Tetragonal InBiSb2 from first principles

InBiSb2 was derived from InAuSb2 (P-4m2; itself made from InAlSb2 by substitution) by replacing Au by Bi.

VASP relaxed the cell in PBEsol, with PBE PAW potentials (In_d, Sb, Bi_d), a 450 eV cutoff, Gaussian smearing of 0.1 eV. A copy was also relaxed with the machine-learned potential SevenNet-l3i5.

Computing times, on virtual CPUs of a shared server
Method | k-points | One run
PBEsol (VASP) | 8×8×6 | 64 s on 1 CPU
HSE06 (VASP) | 4×4×3 | 3.1 min on 2 CPUs
SevenNet-l3i5 | n/a | under 1 s on 1 CPU
One run is the wall time to compute the 4-atom cell from scratch, at fixed geometry with those k-points, plus any analysis of its bands, orbitals and charges, which differs between methods.

A machine-learned potential finds that this structure, once disturbed, distorts and gains at least 90 meV per atom.

Tetragonal, P-4m2 (No. 115), with a = 4.763 Å, c = 6.888 Å
In 1c (1/2, 1/2, 1/2)
Sb 2g (0, 1/2, 0.274)
Bi 1a (0, 0, 0)

In has 4 Sb at 2.84 Å; Bi has 4 Sb at 3.04 Å.

Property | PBEsol | SevenNet-l3i5
Formation energy (eV/atom) | 0.174 | 0.118
Volume per atom (Å³) | 39.07 | 40.98
Highest TO phonon at Γ (cm⁻¹) | 156 | 141

It has no band gap in PBEsol.

At 0 K, PBEsol finds it unstable against strain. In PBEsol it is unstable against its elements.